Magnetic moments of K3Fe2F7 (I4/mmm)

The starting structure is that of RbK2Mn2F7 (I4/mmm), with Mn replaced by Fe, and Rb replaced by K.

VASP relaxed the atoms and the lattice in PBE+U, with PBE PAW potentials (F, K_sv, Fe_pv), a 520 eV cutoff, Gaussian smearing of 0.05 eV, U = 5.3 eV on Fe d and 4×4×4 k-points along the computed cell's own vectors. r2SCAN was run once at that geometry, with no U, from the same starting spins. The spins are collinear and spin–orbit coupling is left out, so no moment has an orbital part. An atom's moment is the part within a sphere round it, so the atoms' moments needn't add up to the cell's. In a test, such moments on V to Ni lay typically 0.2 to 0.4 μB from measured ordered moments. In a test, a search of spin orders like the one below ended with antiparallel spins for three in four known antiferromagnets, and with parallel ones for seven in eight ferromagnets.

Computing times, on virtual CPUs of a shared Intel Xeon server
Method | k-points | Work | Runs | Total CPU time
PBE+U (VASP) | 4×4×4 | 1 cell of 24 atoms, relaxed | 9 | 5 h
r2SCAN (VASP) | 4×4×4 | 1 cell of 24 atoms, fixed geometry | 1 | 2.4 h
A total includes any relaxation, mostly from another method's geometry, and further runs for band edges, spin states, other properties or references, whose cells and meshes can differ.

The PBE+U formation energy is against the pure elements, each relaxed by the same method but with no U on Fe. It includes the fitted corrections of Wang et al. (2021) that the Materials Project uses: −0.462 eV for each F and −2.256 eV for each Fe. In a test on known compounds, such values lay typically 0.05 eV per atom from measured enthalpies, and over 0.18 in one case of ten. It doesn't show whether the crystal is stable against other compounds.

The crystal is tetragonal (I4/mmm). Its 24-atom cell in JSON:
{"lattice_angstrom": [[4.2411, 4.2411, 0.0], [-4.2411, 4.2411, 0.0], [2.1205, -2.1205, 10.6025]], "species": ["F", "F", "F", "F", "F", "F", "F", "F", "F", "F", "F", "F", "F", "F", "K", "K", "K", "K", "K", "K", "Fe", "Fe", "Fe", "Fe"], "fractional": [[0.75, 0.6547, 0.8093], [0.25, 0.6547, 0.8093], [0.5, 0.693, 0.386], [0.5, 0.307, 0.614], [0.0, 0.0, 0.0], [0.75, 0.3453, 0.1907], [0.25, 0.3453, 0.1907], [0.25, 0.1547, 0.8093], [0.75, 0.1547, 0.8093], [0.0, 0.193, 0.386], [0.0, 0.807, 0.614], [0.5, 0.5, 0.0], [0.25, 0.8453, 0.1907], [0.75, 0.8453, 0.1907], [0.5, 0.8172, 0.6343], [0.5, 0.1828, 0.3657], [0.5, 0.0, 0.0], [0.0, 0.3172, 0.6343], [0.0, 0.6828, 0.3657], [0.0, 0.5, 0.0], [0.5, 0.4027, 0.8053], [0.5, 0.5973, 0.1947], [0.0, 0.9027, 0.8053], [0.0, 0.0973, 0.1947]]}

Spin moments in μB, in the same order of atoms:
PBE+U: 0.00 0.00 −0.03 0.03 0.00 0.00 0.00 0.00 0.00 0.03 −0.03 0.00 0.00 0.00 0.00 0.00 0.00 0.00 0.00 0.00 3.76 −3.76 −3.76 3.76
r2SCAN: 0.00 0.00 −0.05 0.05 0.00 0.00 0.00 0.00 0.00 0.05 −0.05 0.00 0.00 0.00 0.00 0.00 0.00 0.00 0.00 0.00 3.67 −3.67 −3.67 3.67

Property | Method and value
Net spin moment of the 24-atom cell | PBE+U gives 0.00 μB, r2SCAN gives 0.00 μB
Formation energy | PBE+U gives −2.843 eV/atom
Volume | PBE+U gives 15.89 Å³ per atom

In PBE+U the state given has antiparallel spins that cancel, and a gap at the computed k-points. Its spins started with sizes of 5 μB on Fe. The cell was doubled to hold this order. The crystal was first relaxed from a start with parallel spins, and two other patterns of signs were then tried at that geometry. The lower lay 20 meV per atom of Fe below the first state, so it was relaxed in its turn and is the one given. The first had parallel spins, with a net moment of 16.00 μB for this cell. An order that wasn't tried may lie lower. The relaxation kept the symmetry of the atoms and their starting spins. Any distortions of under 0.02 Å were then averaged out.